Relaxed structures: Zn3In

Films of Zn3In were cut with (001), (010) or (110) faces. Each has the bulk's composition, and bare surfaces. The in-plane lattice was held at the bulk's, and all atoms relaxed.

Zn3In (Cmcm), relaxed in PBEsol:
{"group": "Cmcm", "cell": {"a": 5.264, "b": 12.554, "c": 4.181}, "sites": [["In", "4c", 0, 0.2947, 0.25], ["Zn", "4c", 0, 0.1203, 0.75], ["Zn", "8g", 0.2395, 0.4319, 0.75]]}

Zn3In (Cmcm), relaxed in r2SCAN:
{"group": "Cmcm", "cell": {"a": 5.272, "b": 12.608, "c": 4.232}, "sites": [["In", "4c", 0, 0.2964, 0.25], ["Zn", "4c", 0, 0.117, 0.75], ["Zn", "8g", 0.24, 0.429, 0.75]]}

The (001) surface of Zn3In (Cmcm), 8.4 Å film, relaxed in PBEsol:
16
Lattice="6.8071 -0.0009 0 -2.0349 4.855 0 0 0 19.2698" pbc="T T F"
Zn 1.207 0.506 6.41
Zn 5.454 0.919 6.357
Zn 4.48 3.245 6.357
In 1.168 3.344 6.409
In 3.363 1.409 8.466
Zn 3.372 4.267 8.504
Zn 0.279 1.602 8.632
Zn -0.696 3.931 8.632
Zn 5.469 0.924 10.637
Zn 4.493 3.252 10.637
Zn 1.4 0.587 10.765
In 1.409 3.445 10.804
In 3.604 1.511 12.861
Zn 0.293 1.609 12.913
Zn -0.682 3.935 12.913
Zn 3.565 4.348 12.859

The (010) surface of Zn3In (Cmcm), 12.6 Å film, relaxed in PBEsol:
16
Lattice="4.1813 0 0 0 5.2642 0 0 0 24.44" pbc="T T F"
In 3.136 0 6.646
Zn 3.136 2.632 7.564
Zn 1.045 1.29 8.198
Zn 1.045 3.974 8.198
Zn 3.136 1.264 9.926
Zn 3.136 4 9.926
Zn 1.045 2.632 10.612
In 1.045 0 11.612
In 3.136 2.632 12.828
Zn 3.136 0 13.828
Zn 1.045 1.368 14.514
Zn 1.045 3.896 14.514
Zn 3.136 1.342 16.242
Zn 3.136 3.922 16.242
Zn 1.045 0 16.876
In 1.045 2.632 17.794

The (010) surface of Zn3In (Cmcm), 12.6 Å film, relaxed in r2SCAN:
16
Lattice="4.2312 0 0 0 5.2722 0 0 0 24.44" pbc="T T F"
In 3.173 0 6.636
Zn 3.173 2.636 7.575
Zn 1.058 1.296 8.149
Zn 1.058 3.976 8.149
Zn 3.173 1.27 9.95
Zn 3.173 4.002 9.95
Zn 1.058 2.636 10.563
In 1.058 0 11.577
In 3.173 2.636 12.863
Zn 3.173 0 13.877
Zn 1.058 1.366 14.49
Zn 1.058 3.906 14.49
Zn 3.173 1.34 16.291
Zn 3.173 3.932 16.291
Zn 1.058 0 16.865
In 1.058 2.636 17.804

The (110) surface of Zn3In (Cmcm), 9.7 Å film, relaxed in PBEsol:
16
Lattice="4.1813 0 0 0 6.8071 0 0 0 21.0455" pbc="T T F"
In 1.045 6.102 6.639
Zn 1.045 2.485 6.743
Zn 3.136 3.989 7.108
Zn 3.136 1.321 7.473
Zn 1.045 4.128 8.823
Zn 1.045 1.297 9.205
In 3.136 6.016 9.326
Zn 3.136 2.871 9.746
Zn 1.045 3.232 11.3
In 1.045 0.087 11.719
Zn 3.136 4.806 11.841
Zn 3.136 1.974 12.222
Zn 1.045 4.781 13.573
Zn 1.045 2.114 13.937
Zn 3.136 3.618 14.303
In 3.136 0 14.406

The (110) surface of Zn3In (Cmcm), 9.7 Å film, relaxed in r2SCAN:
16
Lattice="4.2312 0 0 0 6.8333 0 0 0 21.0455" pbc="T T F"
In 1.058 6.056 6.58
Zn 1.058 2.327 6.741
Zn 3.173 3.877 7.061
Zn 3.173 1.295 7.561
Zn 1.058 4.043 8.744
Zn 1.058 1.241 9.234
In 3.173 5.943 9.264
Zn 3.173 2.901 9.773
Zn 1.058 3.225 11.273
In 1.058 0.183 11.782
Zn 3.173 4.886 11.812
Zn 3.173 2.084 12.302
Zn 1.058 4.831 13.484
Zn 1.058 2.249 13.985
Zn 3.173 3.799 14.305
In 3.173 0.071 14.466
